Relaxed structures: BaAgTeF

The amount of Cd in BaAgTeF was varied, by putting it in place of one Ag atom in cells of 32 and 16 atoms. In each cell the atoms and the lattice relaxed.

BaAgTeF (P4/nmm), relaxed in r2SCAN (our DFT code):
{"group": "P4/nmm", "origin": 2, "cell": {"a": 4.546, "c": 9.707}, "sites": [["Ag", "2a", 0.25, 0.75, 0], ["Ba", "2c", 0.25, 0.25, 0.6455], ["F", "2b", 0.25, 0.75, 0.5], ["Te", "2c", 0.25, 0.25, 0.1854]]}

BaAgTeF (P4/nmm), relaxed in r2SCAN+D3(BJ) (our DFT code):
{"group": "P4/nmm", "origin": 2, "cell": {"a": 4.524, "c": 9.593}, "sites": [["Ag", "2a", 0.25, 0.75, 0], ["Ba", "2c", 0.25, 0.25, 0.6463], ["F", "2b", 0.25, 0.75, 0.5], ["Te", "2c", 0.25, 0.25, 0.1866]]}

BaAgTeF (P4/nmm), relaxed in HSE06 (our DFT code):
{"group": "P4/nmm", "origin": 2, "cell": {"a": 4.544, "c": 9.777}, "sites": [["Ag", "2a", 0.25, 0.75, 0], ["Ba", "2c", 0.25, 0.25, 0.6455], ["F", "2b", 0.25, 0.75, 0.5], ["Te", "2c", 0.25, 0.25, 0.1843]]}

BaAgTeF (P4/nmm), relaxed in PBEsol+D3 (SIESTA):
{"group": "P4/nmm", "origin": 2, "cell": {"a": 4.435, "c": 9.434}, "sites": [["Ag", "2a", 0.25, 0.75, 0], ["Ba", "2c", 0.25, 0.25, 0.6486], ["F", "2b", 0.25, 0.75, 0.5], ["Te", "2c", 0.25, 0.25, 0.1898]]}

Cd substituting for Ag in BaAgTeF (P4/nmm), 12.5% Cd, relaxed in r2SCAN (our DFT code):
{"group": "I-4m2", "cell": {"a": 9.116, "c": 19.623}, "sites": [["Ag", "2b", 0, 0, 0.5], ["Ag", "4f", 0, 0.5, 0.5027], ["Ag", "8g", 0.2493, 0.2493, 0.5], ["Ba", "8i", 0, 0.2483, 0.32], ["Ba", "8i", 0, 0.2512, 0.8233], ["Cd", "2a", 0, 0, 0], ["F", "2c", 0, 0.5, 0.25], ["F", "2d", 0, 0.5, 0.75], ["F", "4e", 0, 0, 0.2472], ["F", "8h", 0.2474, 0.2526, 0.75], ["Te", "8i", 0, 0.2489, 0.5925], ["Te", "8i", 0, 0.2621, 0.0951]]}

Cd substituting for Ag in BaAgTeF (P4/nmm), 12.5% Cd, relaxed in PBEsol (our DFT code):
{"group": "I-4m2", "cell": {"a": 9.003, "c": 19.136}, "sites": [["Ag", "2b", 0, 0, 0.5], ["Ag", "4f", 0, 0.5, 0.5039], ["Ag", "8g", 0.2489, 0.2489, 0.5], ["Ba", "8i", 0, 0.2481, 0.3214], ["Ba", "8i", 0, 0.2511, 0.8248], ["Cd", "2a", 0, 0, 0], ["F", "2c", 0, 0.5, 0.25], ["F", "2d", 0, 0.5, 0.75], ["F", "4e", 0, 0, 0.2466], ["F", "8h", 0.2476, 0.2524, 0.75], ["Te", "8i", 0, 0.2481, 0.5928], ["Te", "8i", 0, 0.263, 0.0943]]}

Cd substituting for Ag in BaAgTeF (P4/nmm), 12.5% Cd, relaxed in SOGGA (VASP):
{"group": "I-4m2", "cell": {"a": 8.978, "c": 18.902}, "sites": [["Ag", "2b", 0, 0, 0.5], ["Ag", "4f", 0, 0.5, 0.5041], ["Ag", "8g", 0.2485, 0.2485, 0.5], ["Ba", "8i", 0, 0.2481, 0.322], ["Ba", "8i", 0, 0.2511, 0.8255], ["Cd", "2a", 0, 0, 0], ["F", "2c", 0, 0.5, 0.25], ["F", "2d", 0, 0.5, 0.75], ["F", "4e", 0, 0, 0.2465], ["F", "8h", 0.2477, 0.2523, 0.75], ["Te", "8i", 0, 0.2479, 0.5931], ["Te", "8i", 0, 0.2632, 0.0942]]}

Cd substituting for Ag in BaAgTeF (P4/nmm), 12.5% Cd, relaxed in r2SCAN+D3(BJ) (our DFT code):
{"group": "I-4m2", "cell": {"a": 9.072, "c": 19.388}, "sites": [["Ag", "2b", 0, 0, 0.5], ["Ag", "4f", 0, 0.5, 0.5027], ["Ag", "8g", 0.2493, 0.2493, 0.5], ["Ba", "8i", 0, 0.2482, 0.3204], ["Ba", "8i", 0, 0.2512, 0.8239], ["Cd", "2a", 0, 0, 0], ["F", "2c", 0, 0.5, 0.25], ["F", "2d", 0, 0.5, 0.75], ["F", "4e", 0, 0, 0.2471], ["F", "8h", 0.2474, 0.2526, 0.75], ["Te", "8i", 0, 0.2487, 0.5931], ["Te", "8i", 0, 0.262, 0.0956]]}

Cd substituting for Ag in BaAgTeF (P4/nmm), 12.5% Cd, relaxed in PBEsol+D3 (SIESTA):
{"group": "I-4m2", "cell": {"a": 8.893, "c": 19.046}, "sites": [["Ag", "2b", 0, 0, 0.5], ["Ag", "4f", 0, 0.5, 0.503], ["Ag", "8g", 0.2474, 0.2474, 0.5], ["Ba", "8i", 0, 0.2479, 0.3215], ["Ba", "8i", 0, 0.2509, 0.8253], ["Cd", "2a", 0, 0, 0], ["F", "2c", 0, 0.5, 0.25], ["F", "2d", 0, 0.5, 0.75], ["F", "4e", 0, 0, 0.2467], ["F", "8h", 0.2473, 0.2527, 0.75], ["Te", "8i", 0, 0.2484, 0.5953], ["Te", "8i", 0, 0.2624, 0.0969]]}

Cd substituting for Ag in BaAgTeF (P4/nmm), 25% Cd, spin-polarized, relaxed in r2SCAN (our DFT code):
{"group": "I-42m", "cell": {"a": 6.459, "c": 19.861}, "sites": [["Ag", "2b", 0, 0, 0.5], ["Ag", "4c", 0, 0.5, 0], ["Ba", "8i", 0.2493, 0.2493, 0.8206], ["Cd", "2a", 0, 0, 0], ["F", "4d", 0, 0.5, 0.25], ["F", "4e", 0, 0, 0.2479], ["Te", "8i", 0.2391, 0.2391, 0.5954]]}

Cd substituting for Ag in BaAgTeF (P4/nmm), 25% Cd, spin-polarized, relaxed in PBEsol (our DFT code):
{"group": "I-42m", "cell": {"a": 6.369, "c": 19.406}, "sites": [["Ag", "2b", 0, 0, 0.5], ["Ag", "4c", 0, 0.5, 0], ["Ba", "8i", 0.2487, 0.2487, 0.8221], ["Cd", "2a", 0, 0, 0], ["F", "4d", 0, 0.5, 0.25], ["F", "4e", 0, 0, 0.2479], ["Te", "8i", 0.2386, 0.2386, 0.5951]]}

Cd substituting for Ag in BaAgTeF (P4/nmm), 25% Cd, spin-polarized, relaxed in SOGGA (VASP) (doubtful):
{"group": "I-42m", "cell": {"a": 6.355, "c": 19.154}, "sites": [["Ag", "2b", 0, 0, 0.5], ["Ag", "4c", 0, 0.5, 0], ["Ba", "8i", 0.2485, 0.2485, 0.8228], ["Cd", "2a", 0, 0, 0], ["F", "4d", 0, 0.5, 0.25], ["F", "4e", 0, 0, 0.2479], ["Te", "8i", 0.2385, 0.2385, 0.5953]]}

Cd substituting for Ag in BaAgTeF (P4/nmm), 25% Cd, spin-polarized, relaxed in r2SCAN+D3(BJ) (our DFT code):
{"group": "I-42m", "cell": {"a": 6.426, "c": 19.627}, "sites": [["Ag", "2b", 0, 0, 0.5], ["Ag", "4c", 0, 0.5, 0], ["Ba", "8i", 0.2489, 0.2489, 0.8211], ["Cd", "2a", 0, 0, 0], ["F", "4d", 0, 0.5, 0.25], ["F", "4e", 0, 0, 0.2481], ["Te", "8i", 0.2393, 0.2393, 0.5959]]}

Cd substituting for Ag in BaAgTeF (P4/nmm), 25% Cd, spin-polarized, relaxed in PBEsol+D3 (SIESTA) (doubtful):
{"group": "I-42m", "cell": {"a": 6.293, "c": 19.256}, "sites": [["Ag", "2b", 0, 0, 0.5], ["Ag", "4c", 0, 0.5, 0], ["Ba", "8i", 0.2479, 0.2479, 0.8226], ["Cd", "2a", 0, 0, 0], ["F", "4d", 0, 0.5, 0.25], ["F", "4e", 0, 0, 0.2487], ["Te", "8i", 0.239, 0.239, 0.5978]]}
